Relaxed structures from a DFT study of interstitial Ar in Y2O3 (Ia-3)

They can include metastable forms and reference structures, such as a clean host or a free molecule. Learned potentials proposed many of the starting structures, and made any amorphous part.

A periodic cell (ArO48Y32), relaxed in r2SCAN:
81
Lattice="0 0 -10.6087 0 10.6087 0 10.6087 0 0" pbc="T T T"
Y 2.654 8.296 -10.602
O 3.952 1.41 -9.653
O 6.787 3.934 -9.572
O 1.495 6.686 -9.584
O 9.109 9.229 -9.579
Ar 1.445 1.441 -9.17
O 9.456 1.513 -9.215
O 0.97 3.95 -9.213
O 3.906 4.27 -9.155
O 6.347 6.797 -9.233
O 4.284 9.102 -9.214
O 6.686 1.03 -9.117
O 9.214 6.352 -9.124
O 1.399 9.454 -9.098
Y 5.308 2.637 -8.332
Y 10.607 7.945 -8.292
Y 8.296 0.011 -7.96
Y 2.281 5.309 -7.978
Y 7.602 5.307 -7.965
Y 3.088 10.51 -7.891
Y 5.328 7.929 -7.601
Y 10.512 2.718 -7.525
O 9.196 4.299 -6.766
O 3.928 6.338 -6.805
O 6.682 9.559 -6.797
O 1.405 0.965 -6.662
O 4.266 1.457 -6.709
O 6.339 3.811 -6.687
O 1.041 6.788 -6.681
O 9.554 9.117 -6.681
O 9.102 1.399 -6.33
O 1.459 3.904 -6.348
O 6.804 6.675 -6.349
O 3.85 9.195 -6.315
Y 5.329 -0.001 -5.298
Y 2.637 2.282 -5.305
Y 7.93 3.014 -5.289
Y 5.296 5.296 -5.319
Y 10.607 5.315 -5.287
Y 2.649 7.6 -5.308
Y 7.961 8.298 -5.307
Y 0 10.604 -5.287
O 6.797 1.382 -4.268
O 3.811 3.928 -4.277
O 9.117 6.68 -4.266
O 1.491 9.214 -4.263
O 1.03 1.497 -3.928
O 9.558 3.818 -3.933
O 4.264 6.802 -3.939
O 6.349 9.117 -3.934
O 3.934 1.042 -3.825
O 6.675 4.265 -3.812
O 1.381 6.348 -3.819
O 9.221 9.546 -3.795
Y 5.306 2.65 -3.013
Y 10.603 7.952 -3.007
Y 2.321 0 -2.669
Y 3.012 5.326 -2.685
Y 8.298 5.307 -2.654
Y 7.607 10.604 -2.663
Y 0.01 2.655 -2.32
Y 5.306 7.961 -2.317
O 9.228 1.035 -1.504
O 1.397 4.285 -1.514
O 6.68 6.35 -1.499
O 3.932 9.555 -1.498
O 6.352 1.491 -1.4
O 4.297 3.85 -1.419
O 9.545 6.819 -1.393
O 1.034 9.11 -1.384
O 1.511 1.4 -1.159
O 9.115 3.931 -1.06
O 3.817 6.684 -1.056
O 6.819 9.221 -1.069
Y 2.716 3.09 -0.1
Y 10.527 10.529 -0.087
Y 5.326 0 -0.01
Y 7.944 2.321 -0.005
Y 5.315 5.328 -0.008
Y 10.602 5.327 -0.006
Y 7.951 7.607 -0.01

A periodic cell (ArO48Y32, charge +2), relaxed in r2SCAN:
81
Lattice="0 0 -10.6087 0 10.6087 0 10.6087 0 0" pbc="T T T"
Y 7.915 7.61 -10.593
O 3.82 1.358 -9.638
O 6.762 3.882 -9.571
O 1.465 6.697 -9.572
O 9.121 9.228 -9.53
O 0.91 3.883 -9.311
O 4.373 9.017 -9.322
O 9.55 1.482 -9.227
O 3.886 4.265 -9.193
O 6.315 6.749 -9.242
O 6.648 1.018 -9.107
O 9.201 6.348 -9.102
O 1.46 9.566 -9.125
Y 5.243 2.649 -8.31
Y 10.591 7.941 -8.281
Y 3.313 10.43 -8.147
Y 2.299 5.301 -8.019
Y 7.536 5.296 -7.993
Y 8.265 10.591 -7.937
Y 10.378 2.876 -7.758
Y 5.305 7.859 -7.606
O 2.2 3.113 -7.161
Ar 1.097 0.564 -7.035
O 9.135 4.328 -6.795
O 3.872 6.295 -6.799
O 6.656 9.511 -6.803
O 4.213 1.35 -6.701
O 6.281 3.777 -6.685
O 1 6.735 -6.688
O 9.537 9.135 -6.581
O 9.15 1.42 -6.353
O 3.803 9.153 -6.384
O 6.752 6.637 -6.345
O 1.277 3.842 -6.216
Y 7.896 2.995 -5.298
Y 5.262 5.286 -5.305
Y 10.48 5.364 -5.252
Y 2.589 7.598 -5.318
Y 7.875 8.229 -5.295
Y 5.295 10.542 -5.299
Y 2.77 2.284 -5.167
Y 10.267 10.571 -4.955
O 6.804 1.333 -4.278
O 3.788 3.899 -4.258
O 1.357 9.243 -4.286
O 9.056 6.65 -4.241
O 1.023 1.476 -3.992
O 9.517 3.797 -3.932
O 4.201 6.779 -3.947
O 6.301 9.071 -3.929
O 3.942 1.009 -3.781
O 6.638 4.242 -3.811
O 1.325 6.325 -3.818
O 9.096 9.423 -3.659
Y 5.317 2.642 -2.972
Y 10.581 7.887 -2.944
Y 2.961 5.295 -2.655
Y 2.281 10.57 -2.652
Y 8.236 5.274 -2.625
Y 7.531 10.575 -2.611
Y 10.575 2.662 -2.312
Y 5.264 7.916 -2.321
O 9.215 1.009 -1.527
O 1.342 4.256 -1.522
O 6.645 6.335 -1.496
O 3.899 9.544 -1.523
O 6.342 1.492 -1.384
O 4.218 3.779 -1.407
O 9.489 6.797 -1.376
O 1.023 9.085 -1.381
O 1.464 1.359 -1.077
O 3.774 6.646 -1.065
O 9.085 3.906 -1.044
O 6.764 9.205 -1.044
Y 5.324 10.604 -0.075
Y 7.934 2.286 -0.007
Y 2.605 2.995 -0.029
Y 5.278 5.271 -0.036
Y 10.57 5.349 -0.046
Y 2.639 8.259 -0.045
Y 10.595 10.585 -0.024

A periodic cell (ArO48Y32, charge -2), relaxed in r2SCAN:
81
Lattice="0 0 -10.6087 0 10.6087 0 10.6087 0 0" pbc="T T T"
Y 5.249 5.291 -10.563
O 1.555 6.682 -9.656
O 3.808 1.373 -9.584
O 6.758 3.887 -9.563
O 9.15 9.199 -9.629
O 9.562 1.489 -9.256
O 1.03 3.812 -9.254
O 9.208 6.237 -9.265
O 1.469 9.635 -9.277
O 6.322 6.787 -9.186
O 4.267 9.115 -9.242
O 6.689 1.016 -9.106
O 3.899 4.22 -9.085
Y 0.172 8.045 -8.494
Y 5.296 2.629 -8.303
Y 2.971 0.029 -7.973
Y 2.308 5.323 -7.967
Y 7.53 5.251 -7.984
Y 8.36 10.572 -7.93
Y 10.589 2.67 -7.634
Y 5.281 7.958 -7.589
O 10.09 9.513 -7.023
O 1.402 1.138 -6.815
O 9.203 4.253 -6.821
O 3.885 6.371 -6.792
O 1.096 6.817 -6.76
Ar 9.021 7.177 -6.84
O 4.233 1.525 -6.708
O 6.324 3.8 -6.681
O 6.737 9.516 -6.719
O 9.076 1.42 -6.352
O 1.481 3.956 -6.368
O 6.609 6.647 -6.357
O 3.788 9.274 -6.369
Y 10.579 0.048 -5.32
Y 5.298 0.068 -5.343
Y 2.641 2.353 -5.317
Y 7.929 3.014 -5.306
Y 0.011 5.296 -5.306
Y 2.614 7.646 -5.333
Y 5.316 5.385 -5.173
Y 7.578 8.124 -4.892
O 6.785 1.4 -4.27
O 9.199 6.68 -4.262
O 1.456 9.264 -4.274
O 3.767 3.939 -4.207
O 9.551 3.835 -3.955
O 3.897 1.079 -3.853
O 1.049 1.547 -3.936
O 4.107 6.836 -3.907
O 9.117 9.541 -3.88
O 6.652 4.158 -3.78
O 1.349 6.349 -3.831
O 6.099 9.341 -3.818
Y 5.269 2.645 -2.981
Y 10.568 7.974 -3.036
Y 2.314 0.012 -2.687
Y 8.173 5.426 -2.733
Y 7.553 0.017 -2.644
Y 2.957 5.319 -2.649
Y 5.416 7.82 -2.351
Y 10.565 2.686 -2.338
O 9.208 1.046 -1.53
O 1.364 4.235 -1.53
O 3.922 9.61 -1.512
O 6.33 1.493 -1.368
O 4.23 3.799 -1.354
O 9.573 6.803 -1.42
O 1.036 9.127 -1.427
O 6.679 6.217 -1.294
O 1.474 1.39 -1.077
O 9.094 3.908 -1.052
O 3.824 6.661 -1.05
O 6.791 9.204 -1.022
Y 10.597 0.02 -0.069
Y 10.577 5.288 -0.065
Y 2.716 8.332 -0.098
Y 7.947 2.312 -0.008
Y 2.628 2.984 -0.004
Y 7.962 7.559 -0.008
Y 5.309 10.576 -0.009

A periodic cell (ArO48Y32, charge -1, atomic moments summing to 0.6 μB), relaxed in r2SCAN:
81
Lattice="0 0 -10.6087 0 10.6087 0 10.6087 0 0" pbc="T T T"
Y 5.258 5.298 -10.581
Y 7.961 7.571 -10.607
O 1.546 6.686 -9.652
O 3.808 1.373 -9.591
O 6.762 3.895 -9.58
O 9.147 9.203 -9.625
O 9.561 1.49 -9.253
O 1.029 3.812 -9.256
O 9.207 6.242 -9.263
O 1.462 9.635 -9.261
O 6.33 6.784 -9.188
O 4.276 9.118 -9.242
O 6.687 1.013 -9.11
O 3.904 4.233 -9.101
Y 0.161 8.047 -8.482
Y 5.294 2.628 -8.322
Y 2.976 0.026 -7.973
Y 7.532 5.242 -7.994
Y 2.297 5.322 -7.976
Y 8.36 10.583 -7.929
Y 10.587 2.666 -7.632
Y 5.282 7.956 -7.59
O 10.039 9.482 -6.991
O 1.397 1.123 -6.814
O 9.2 4.249 -6.818
O 3.887 6.355 -6.803
O 1.102 6.815 -6.751
Ar 9.036 7.121 -6.819
O 4.236 1.526 -6.712
O 6.309 3.801 -6.693
O 6.759 9.497 -6.692
O 1.476 3.952 -6.364
O 3.803 9.269 -6.367
O 9.076 1.421 -6.343
O 6.601 6.647 -6.314
Y 10.579 0.043 -5.318
Y 5.295 0.076 -5.343
Y 2.629 2.336 -5.316
Y 7.928 3.02 -5.313
Y 0.012 5.292 -5.303
Y 2.621 7.645 -5.334
Y 5.263 5.328 -5.243
Y 7.589 8.152 -4.917
O 6.779 1.414 -4.266
O 1.462 9.26 -4.272
O 3.759 3.932 -4.227
O 9.152 6.665 -4.217
O 1.048 1.536 -3.932
O 9.55 3.828 -3.95
O 4.164 6.822 -3.922
O 9.114 9.53 -3.868
O 3.905 1.074 -3.846
O 6.643 4.215 -3.796
O 1.356 6.355 -3.836
O 6.123 9.318 -3.824
Y 5.269 2.659 -2.988
Y 10.582 7.97 -3.031
Y 2.312 0.012 -2.684
Y 2.964 5.318 -2.656
Y 8.222 5.356 -2.682
Y 7.562 0.045 -2.644
Y 10.584 2.678 -2.336
Y 5.349 7.88 -2.32
O 9.214 1.053 -1.526
O 1.368 4.244 -1.531
O 3.931 9.584 -1.517
O 6.329 1.505 -1.371
O 4.237 3.815 -1.366
O 6.669 6.274 -1.363
O 9.56 6.815 -1.414
O 1.036 9.128 -1.422
O 1.48 1.389 -1.075
O 9.091 3.917 -1.064
O 3.819 6.674 -1.056
O 6.805 9.216 -1.043
Y 10.6 0.022 -0.06
Y 10.589 5.299 -0.058
Y 2.701 8.333 -0.077
Y 7.949 2.307 -0.004
Y 2.632 2.991 -0.012
Y 5.315 10.585 -0.006

A periodic cell (ArO48Y32, charge +1, atomic moments summing to 0.9 μB), relaxed in r2SCAN:
81
Lattice="0 0 -10.6087 0 10.6087 0 10.6087 0 0" pbc="T T T"
O 3.95 1.409 -9.653
O 6.786 3.936 -9.572
O 1.497 6.685 -9.574
O 9.107 9.233 -9.576
Ar 1.43 1.428 -9.184
O 9.444 1.523 -9.215
O 0.964 3.951 -9.21
O 3.903 4.268 -9.154
O 6.347 6.798 -9.234
O 4.28 9.106 -9.218
O 6.685 1.039 -9.118
O 9.215 6.352 -9.125
O 1.4 9.441 -9.09
Y 5.307 2.654 -8.325
Y 10.591 7.935 -8.278
Y 8.29 0.005 -7.951
Y 2.291 5.306 -7.957
Y 7.602 5.309 -7.964
Y 3.097 10.508 -7.887
Y 5.327 7.928 -7.604
Y 10.506 2.726 -7.518
O 9.195 4.3 -6.761
O 3.927 6.338 -6.802
O 6.684 9.559 -6.799
O 1.406 0.962 -6.663
O 4.266 1.46 -6.712
O 6.338 3.812 -6.687
O 1.042 6.785 -6.678
O 9.553 9.117 -6.679
O 9.106 1.397 -6.333
O 1.46 3.902 -6.348
O 6.801 6.676 -6.349
O 3.853 9.196 -6.315
Y 5.331 0 -5.297
Y 2.655 2.29 -5.308
Y 7.927 3.011 -5.288
Y -0.001 5.317 -5.283
Y 5.299 5.299 -5.315
Y 2.65 7.604 -5.305
Y 7.958 8.292 -5.306
Y 10.599 10.594 -5.281
O 6.798 1.381 -4.267
O 3.811 3.927 -4.277
O 9.116 6.679 -4.26
O 1.489 9.216 -4.262
O 1.039 1.497 -3.93
O 9.559 3.816 -3.93
O 4.265 6.802 -3.938
O 6.354 9.117 -3.935
O 3.936 1.043 -3.829
O 6.675 4.266 -3.813
O 1.38 6.348 -3.817
O 9.223 9.543 -3.795
Y 5.309 2.651 -3.011
Y 10.607 7.947 -3.007
Y 7.608 -0.001 -2.667
Y 3.01 5.326 -2.686
Y 8.291 5.309 -2.656
Y 2.334 10.595 -2.679
Y 0.003 2.666 -2.324
Y 5.309 7.96 -2.323
O 9.233 1.039 -1.508
O 1.396 4.281 -1.509
O 6.679 6.355 -1.498
O 3.934 9.554 -1.498
O 6.352 1.49 -1.399
O 4.299 3.854 -1.419
O 9.543 6.82 -1.392
O 1.038 9.107 -1.381
O 1.522 1.399 -1.171
O 9.117 3.935 -1.061
O 3.816 6.684 -1.056
O 6.82 9.224 -1.072
Y 2.728 3.095 -0.106
Y 10.51 10.513 -0.104
Y 7.936 2.334 -0.019
Y 5.318 5.33 -0.006
Y 10.593 5.333 -0.018
Y 7.946 7.609 -0.007
Y 2.666 8.291 -0.004
Y 5.332 10.601 -0.019

A periodic cell (ArO48Y32, charge +2), relaxed in r2SCAN:
81
Lattice="0 0 -10.6087 0 10.6087 0 10.6087 0 0" pbc="T T T"
Y 8.004 2.282 -10.598
Y 2.593 2.909 -10.6
Y 10.594 5.193 -10.605
Y 0.03 10.602 -10.588
O 3.78 1.318 -9.569
O 6.814 3.974 -9.558
O 1.409 6.602 -9.57
O 9.137 9.222 -9.582
Ar 6.066 7.091 -9.421
O 9.58 1.462 -9.219
O 1.044 3.755 -9.221
O 3.957 4.23 -9.197
O 9.077 6.369 -9.208
O 6.695 1.071 -9.133
O 1.369 9.502 -9.143
O 3.882 8.551 -8.934
O 5.032 9.517 -8.798
Y 5.297 2.607 -8.285
Y 10.59 7.924 -8.297
Y 2.328 5.269 -7.969
Y 7.73 5.147 -7.874
Y 3.003 10.549 -7.94
Y 8.283 10.58 -7.948
Y 0.046 2.567 -7.608
Y 5.214 8.048 -7.139
O 1.408 0.972 -6.803
O 9.274 4.183 -6.806
O 4.269 1.467 -6.669
O 6.393 3.74 -6.67
O 3.903 6.277 -6.721
O 1.03 6.737 -6.696
O 9.572 9.075 -6.69
O 6.744 9.598 -6.642
O 1.523 3.871 -6.363
O 6.82 6.632 -6.441
O 9.141 1.327 -6.349
O 3.764 9.259 -6.136
Y 2.654 2.253 -5.306
Y 7.992 2.914 -5.289
Y 0.03 5.232 -5.314
Y 5.306 5.217 -5.291
Y 2.602 7.532 -5.26
Y 8.001 8.27 -5.279
Y 0.019 10.558 -5.317
Y 5.332 0.035 -5.233
O 3.827 3.87 -4.284
O 9.131 6.614 -4.291
O 1.487 9.173 -4.251
O 6.834 1.348 -4.233
O 1.057 1.425 -3.931
O 9.58 3.75 -3.943
O 4.275 6.734 -3.917
O 6.348 9.059 -3.901
O 3.935 1.003 -3.765
O 6.692 4.221 -3.798
O 1.381 6.273 -3.826
O 9.236 9.515 -3.812
Y 0.025 7.912 -3.068
Y 5.319 2.592 -3.043
Y 2.956 5.217 -2.696
Y 8.331 5.23 -2.688
Y 2.311 10.553 -2.651
Y 7.653 10.582 -2.661
Y 0.005 2.584 -2.329
Y 5.315 7.896 -2.292
O 9.24 1.003 -1.479
O 4.18 3.631 -1.454
O 1.358 4.198 -1.489
O 9.696 6.705 -1.463
O 6.388 1.523 -1.388
O 6.751 6.316 -1.424
O 0.985 9.062 -1.403
O 3.91 9.462 -1.389
O 1.495 1.317 -1.065
O 9.113 3.876 -1.069
O 3.832 6.533 -1.055
O 6.821 9.217 -1.062
Y 5.269 4.965 -0.256
Y 8.26 7.701 -0.266
Y 5.333 0.09 -0.099
Y 2.509 8.145 -0.095

A periodic cell (ArO48Y32, charge -1, atomic moments summing to 0.6 μB), relaxed in r2SCAN:
81
Lattice="0 0 -10.6087 0 10.6087 0 10.6087 0 0" pbc="T T T"
Y 2.681 2.951 -10.604
Y 5.311 5.281 -10.593
Y 7.949 7.61 -10.568
Y 5.281 10.555 -10.596
Y 10.606 10.597 -10.588
O 3.826 1.342 -9.551
O 6.698 3.87 -9.59
O 9.103 9.243 -9.562
O 1.529 6.676 -9.474
Ar 9.288 3.97 -9.273
O 9.606 1.376 -9.177
O 1.228 3.741 -9.187
O 6.326 6.782 -9.189
O 4.256 9.079 -9.226
O 6.691 1.007 -9.128
O 3.959 4.252 -9.089
O 1.393 9.552 -9.124
O 9.192 6.515 -9.045
Y 5.303 2.639 -8.299
Y 0.009 7.965 -8.263
Y 3.005 10.571 -7.959
Y 2.325 5.259 -7.935
Y 7.544 5.362 -7.882
Y 8.316 10.589 -7.949
Y 5.283 7.955 -7.59
Y 0.076 2.571 -7.532
O 1.404 0.983 -6.758
O 3.935 6.328 -6.771
O 6.68 9.553 -6.781
O 4.266 1.47 -6.665
O 6.329 3.818 -6.676
O 9.188 4.284 -6.683
O 1.049 6.779 -6.673
O 9.567 9.109 -6.653
O 9.144 1.369 -6.317
O 1.494 3.877 -6.317
O 6.77 6.689 -6.291
O 3.809 9.215 -6.336
Y 2.671 2.282 -5.268
Y 7.962 2.993 -5.289
Y 5.272 5.287 -5.266
Y 10.602 5.283 -5.3
Y 2.648 7.582 -5.303
Y 7.975 8.289 -5.274
Y 0.001 10.565 -5.258
Y 5.306 10.59 -5.292
O 6.794 1.355 -4.254
O 9.139 6.677 -4.252
O 3.796 3.917 -4.241
O 1.508 9.2 -4.246
O 1.044 1.462 -3.921
O 9.577 3.78 -3.944
O 1.402 6.299 -3.889
O 4.259 6.795 -3.9
O 6.353 9.094 -3.917
O 3.932 1.027 -3.794
O 6.667 4.242 -3.81
O 9.242 9.54 -3.781
Y 5.288 2.65 -2.99
Y 0.086 7.879 -2.943
Y 8.275 5.294 -2.666
Y 7.606 10.568 -2.655
Y 2.959 5.369 -2.581
Y 2.299 10.602 -2.635
Y 10.581 2.623 -2.312
Y 5.318 7.934 -2.285
O 9.202 1.005 -1.479
O 1.392 4.162 -1.519
O 6.687 6.334 -1.48
O 3.914 9.544 -1.494
O 6.307 1.448 -1.388
O 4.267 3.814 -1.378
O 9.489 6.814 -1.378
O 1.015 9.186 -1.387
O 9.063 3.875 -1.211
O 1.493 1.362 -1.034
O 3.901 6.688 -1.001
O 6.785 9.22 -1.03
Y 0.237 5.517 -0.221
Y 7.897 2.224 -0.061
Y 2.594 8.243 -0.069

A periodic cell (ArO48Y32, charge -2), relaxed in r2SCAN:
81
Lattice="0 0 -10.6087 0 10.6087 0 10.6087 0 0" pbc="T T T"
Y 7.941 2.307 -10.563
Y 10.593 5.239 -10.606
Y 7.945 7.558 -10.563
Y 10.522 10.57 -10.566
Y 5.275 5.275 -10.52
Y 2.552 8.167 -10.521
O 6.772 3.88 -9.478
O 1.468 6.63 -9.533
O 9.052 9.185 -9.522
O 4.178 9.099 -9.35
O 3.767 1.371 -9.341
O 9.507 1.429 -9.18
O 1.019 3.762 -9.226
O 6.338 6.78 -9.192
O 6.621 1.018 -9.094
O 3.907 4.194 -9.084
O 9.22 6.304 -9.093
O 1.311 9.483 -9.071
Y 5.28 2.638 -8.215
Y 10.55 7.904 -8.226
Y 2.314 5.229 -7.952
Y 7.611 5.256 -7.918
Y 8.236 10.548 -7.903
Y 2.937 10.56 -7.92
Y 10.575 2.622 -7.616
Y 5.281 7.906 -7.625
O 1.326 1.008 -6.792
O 9.232 4.221 -6.77
O 3.92 6.308 -6.788
O 6.63 9.5 -6.804
O 4.24 1.462 -6.661
O 1.057 6.749 -6.68
O 9.539 9.081 -6.663
O 6.368 3.766 -6.618
O 1.493 3.888 -6.385
O 6.78 6.646 -6.425
O 3.783 9.172 -6.383
O 9.052 1.335 -6.331
Y 2.645 2.302 -5.343
Y 0.045 5.246 -5.285
Y 2.645 7.571 -5.299
Y 5.273 10.573 -5.322
Y 10.54 10.56 -5.302
Y 7.9 2.926 -5.227
Y 5.403 5.283 -5.172
Y 7.86 8.15 -5.175
O 9.329 6.692 -4.356
O 1.443 9.252 -4.292
O 6.719 1.303 -4.224
O 3.765 3.858 -4.191
O 3.772 0.945 -4.003
O 0.918 1.601 -3.94
O 9.527 3.816 -3.938
O 4.22 6.709 -3.92
O 6.277 9.154 -3.924
O 1.418 6.34 -3.787
O 9.201 9.549 -3.775
O 6.656 4.078 -3.716
Y 0.03 7.965 -3.008
Y 5.117 2.446 -2.849
Y 8.268 5.367 -2.77
Y 2.096 0.36 -2.607
Y 3.004 5.28 -2.615
Y 7.558 10.549 -2.623
Y 5.757 7.509 -2.498
Ar 3.759 9.068 -2.522
Y 10.456 2.712 -2.255
O 9.175 0.979 -1.468
O 1.362 4.242 -1.501
O 3.782 1.111 -1.377
O 9.623 6.822 -1.361
O 1.154 9.191 -1.357
O 6.473 1.475 -1.334
O 4.283 3.893 -1.341
O 6.823 6.09 -1.244
O 6.628 9.122 -1.065
O 9.088 3.916 -0.978
O 3.856 6.704 -1.006
O 1.169 1.479 -0.923
Y 2.733 2.816 -0.085
Y 5.223 0.147 -0.003

A periodic cell (ArO96Y64), relaxed in r2SCAN:
161
Lattice="-10.6087 -10.6087 0 -10.6087 0 -10.6087 0 -10.6087 -10.6087" pbc="T T T"
O -12.113 -11.991 -20.187
Ar -19.777 -19.775 -19.773
O -17.317 -16.948 -19.761
O -14.874 -14.417 -19.839
Y -13.611 -15.92 -18.568
Y -12.934 -10.601 -18.564
Y -15.925 -13.265 -18.219
Y -10.715 -7.888 -18.13
O -17.3 -14.877 -17.41
O -14.548 -11.659 -17.409
O -16.949 -19.763 -17.317
O -14.877 -17.412 -17.3
O -11.674 -12.105 -17.292
O -9.204 -9.656 -17.253
O -14.428 -14.542 -16.963
O -19.763 -17.318 -16.948
O -12.119 -9.215 -16.933
Y -13.265 -18.22 -15.924
Y -15.922 -15.922 -15.921
Y -18.568 -13.611 -15.918
Y -13.274 -12.928 -15.914
Y -10.624 -10.624 -15.887
Y -7.97 -8.335 -15.905
Y -10.611 -5.292 -15.889
O -14.417 -19.84 -14.873
O -17.412 -17.301 -14.876
O -12.106 -14.547 -14.885
O -9.119 -12.005 -14.864
O -14.431 -9.236 -14.876
O -11.659 -17.411 -14.547
O -16.963 -14.429 -14.541
O -14.886 -12.106 -14.546
O -9.574 -9.122 -14.5
O -11.66 -6.799 -14.529
O -14.542 -16.964 -14.427
O -19.84 -14.875 -14.415
O -9.236 -14.877 -14.43
O -12.006 -11.68 -14.405
O -6.681 -9.578 -14.426
Y -15.919 -18.569 -13.61
Y -10.622 -13.269 -13.609
Y -18.22 -15.926 -13.264
Y -12.928 -15.915 -13.273
Y -13.61 -10.623 -13.267
Y -8.306 -10.617 -13.259
Y -3.009 -10.612 -13.267
Y -12.919 -5.306 -13.254
Y -10.601 -18.565 -12.933
Y -15.915 -13.274 -12.927
Y -5.306 -13.255 -12.918
Y -10.614 -7.961 -12.909
O -11.991 -20.188 -12.112
O -9.215 -16.934 -12.119
O -14.547 -14.887 -12.105
O -17.293 -11.674 -12.103
O -6.683 -11.655 -12.112
O -11.994 -9.571 -12.108
O -9.234 -6.352 -12.106
O -11.679 -14.407 -12.006
O -20.188 -12.113 -11.989
O -9.571 -12.109 -11.993
O -14.864 -9.12 -12.004
O -4.273 -9.125 -11.998
O -6.351 -6.81 -11.992
O -11.653 -3.809 -11.988
O -12.104 -17.293 -11.673
O -17.41 -14.548 -11.657
O -6.798 -14.53 -11.66
O -14.406 -12.007 -11.678
O -3.809 -11.99 -11.652
O -12.113 -6.684 -11.654
O -9.121 -9.24 -11.646
Y -7.888 -18.131 -10.713
Y -10.624 -15.888 -10.623
Y -5.292 -15.891 -10.61
Y -13.268 -13.61 -10.621
Y -18.565 -12.934 -10.6
Y -7.96 -12.91 -10.613
Y -15.888 -10.624 -10.623
Y -10.617 -10.617 -10.616
Y -5.316 -10.611 -10.613
Y -13.26 -8.307 -10.615
Y -2.677 -8.288 -10.617
Y -7.964 -7.621 -10.614
Y -10.614 -5.316 -10.61
Y -5.316 -5.313 -10.617
Y -13.268 -3.009 -10.61
O -17.255 -9.202 -9.657
O -9.122 -14.501 -9.573
O -12.109 -11.994 -9.57
O -6.812 -9.236 -9.57
O -14.427 -6.682 -9.577
O -3.823 -6.684 -9.566
O -9.119 -3.965 -9.578
O -9.655 -17.255 -9.204
O -14.877 -14.431 -9.235
O -16.934 -12.119 -9.213
O -6.351 -12.108 -9.233
O -11.647 -9.121 -9.238
O -1.173 -9.094 -9.21
O -9.571 -6.812 -9.235
O -12.005 -14.865 -9.119
O -9.239 -11.647 -9.12
O -14.501 -9.575 -9.121
O -3.965 -9.58 -9.117
O -6.689 -6.356 -9.12
O -11.999 -4.273 -9.124
O -9.211 -1.173 -9.093
Y -10.616 -13.26 -8.305
Y -15.906 -7.971 -8.334
Y -5.316 -7.965 -8.303
Y -10.618 -2.677 -8.287
Y -8.335 -15.906 -7.97
Y -12.909 -10.614 -7.959
Y -7.62 -10.615 -7.963
Y -8.304 -5.317 -7.964
Y -3.012 -5.305 -7.966
Y -18.132 -10.716 -7.885
Y -10.615 -7.965 -7.619
Y -5.282 -2.683 -7.603
O -14.53 -11.661 -6.798
O -9.236 -9.572 -6.811
O -11.992 -6.351 -6.809
O -1.418 -6.311 -6.757
O -6.683 -4.276 -6.8
O -9.578 -14.427 -6.68
O -11.655 -12.113 -6.682
O -6.356 -9.121 -6.688
O -4.276 -6.801 -6.682
O -9.566 -3.824 -6.683
O -6.809 -11.993 -6.35
O -12.107 -9.235 -6.35
O -9.121 -6.69 -6.355
O -3.807 -3.934 -6.345
O -6.757 -1.419 -6.31
Y -13.255 -12.92 -5.305
Y -15.89 -10.611 -5.291
Y -10.611 -10.615 -5.315
Y -5.313 -10.618 -5.315
Y -7.965 -8.304 -5.315
Y -2.683 -7.604 -5.281
Y -10.618 -5.316 -5.312
Y -5.309 -5.309 -5.308
Y -7.966 -3.012 -5.303
O -9.125 -11.999 -4.272
O -6.801 -6.683 -4.275
O -1.498 -3.927 -4.254
O -9.579 -9.119 -3.964
O -6.345 -3.808 -3.933
O -4.254 -1.499 -3.926
O -11.989 -11.654 -3.808
O -6.684 -9.567 -3.822
O -3.934 -6.346 -3.806
Y -10.611 -13.268 -3.008
Y -5.304 -7.967 -3.01
Y -8.288 -10.618 -2.675
Y -7.603 -5.283 -2.682
O -3.926 -4.255 -1.498
O -6.311 -6.757 -1.417
O -9.095 -9.211 -1.172
Y -0.086 -0.085 -0.084
